Relaxed structures: Y2Mo2Ge2C

Films of Y2Mo2Ge2C with (100) faces were cut to different thicknesses. Each has the bulk's composition, and bare surfaces. Indices refer to the conventional cell of the ordered crystal (C2/m). The in-plane lattice was held at the bulk's, and all atoms relaxed.

Y2Mo2Ge2C (C2/m), relaxed in PBEsol:
{"group": "C2/m", "cell": {"a": 11.044, "b": 3.79, "c": 7.111, "beta": 123.96}, "sites": [["C", "2a", 0, 0, 0], ["Ge", "4i", 0.1367, 0, 0.6592], ["Mo", "4i", 0.2037, 0, 0.0787], ["Y", "4i", 0.0707, 0.5, 0.2894]]}

The (100) surface of Y2Mo2Ge2C (C2/m), 4.6 Å film, relaxed in r2SCAN:
7
Lattice="3.8437 0 0 0 7.1744 0 0 0 16.7321" pbc="T T F"
Mo 1.922 4.923 6.652
Ge 1.922 0.135 7.09
Y 0 2.451 7.869
C 1.922 4.061 8.366
Y 0 5.672 8.864
Ge 1.922 0.814 9.642
Mo 1.922 3.2 10.08

The (100) surface of Y2Mo2Ge2C (C2/m), 4.6 Å film, relaxed in PBEsol:
7
Lattice="3.7903 0 0 0 7.1105 0 0 0 16.7321" pbc="T T F"
Mo 1.895 4.861 6.651
Ge 1.895 0.129 7.091
Y 0 2.445 7.862
C 1.895 4.025 8.366
Y 0 5.605 8.87
Ge 1.895 0.811 9.641
Mo 1.895 3.19 10.081

The (100) surface of Y2Mo2Ge2C (C2/m), 9.2 Å film, relaxed in r2SCAN:
14
Lattice="3.8437 0 0 0 7.1744 0 0 0 21.3114" pbc="T T F"
Mo 1.922 4.867 6.652
Ge 1.922 0.123 7.076
Y 0 2.446 7.725
C 1.922 4.135 8.354
Y 0 5.722 9.012
Ge 1.922 0.781 9.595
Mo 1.922 3.343 10.233
Mo 0 1.667 11.078
Ge 0 4.228 11.716
Y 1.922 6.462 12.299
C 0 0.875 12.958
Y 1.922 2.564 13.586
Ge 0 4.887 14.235
Mo 0 0.143 14.66

The (100) surface of Y2Mo2Ge2C (C2/m), 9.2 Å film, relaxed in PBEsol:
14
Lattice="3.7903 0 0 0 7.1105 0 0 0 21.3114" pbc="T T F"
Mo 1.895 4.819 6.653
Ge 1.895 0.123 7.065
Y 0 2.448 7.742
C 1.895 4.111 8.365
Y 0 5.675 9.029
Ge 1.895 0.78 9.582
Mo 1.895 3.328 10.228
Mo 0 1.637 11.084
Ge 0 4.186 11.73
Y 1.895 6.4 12.283
C 0 0.855 12.946
Y 1.895 2.517 13.569
Ge 0 4.842 14.246
Mo 0 0.146 14.658

The (100) surface of Y2Mo2Ge2C (C2/m), 13.7 Å film, relaxed in r2SCAN:
21
Lattice="3.8437 0 0 0 7.1744 0 0 0 25.8907" pbc="T T F"
Mo 1.922 4.87 6.656
Ge 1.922 0.129 7.052
Y 0 2.451 7.727
C 1.922 4.138 8.362
Y 0 5.738 8.989
Ge 1.922 0.793 9.586
Mo 1.922 3.342 10.242
Mo 0 1.654 11.079
Ge 0 4.248 11.685
Y 1.922 6.494 12.28
C 0 0.948 12.945
Y 1.922 2.577 13.611
Ge 0 4.823 14.206
Mo 0 0.243 14.812
Mo 1.922 5.729 15.649
Ge 1.922 1.103 16.305
Y 0 3.333 16.901
C 1.922 4.933 17.529
Y 0 6.621 18.164
Ge 1.922 1.768 18.839
Mo 1.922 4.201 19.235

The (100) surface of Y2Mo2Ge2C (C2/m), 13.7 Å film, relaxed in PBEsol:
21
Lattice="3.7903 0 0 0 7.1105 0 0 0 25.8907" pbc="T T F"
Mo 1.895 4.825 6.662
Ge 1.895 0.131 7.051
Y 0 2.455 7.748
C 1.895 4.117 8.377
Y 0 5.694 9.012
Ge 1.895 0.79 9.58
Mo 1.895 3.328 10.239
Mo 0 1.631 11.086
Ge 0 4.211 11.697
Y 1.895 6.443 12.286
C 0 0.94 12.945
Y 1.895 2.548 13.604
Ge 0 4.779 14.194
Mo 0 0.249 14.805
Mo 1.895 5.662 15.651
Ge 1.895 1.09 16.31
Y 0 3.297 16.879
C 1.895 4.874 17.514
Y 0 6.535 18.143
Ge 1.895 1.749 18.84
Mo 1.895 4.166 19.229
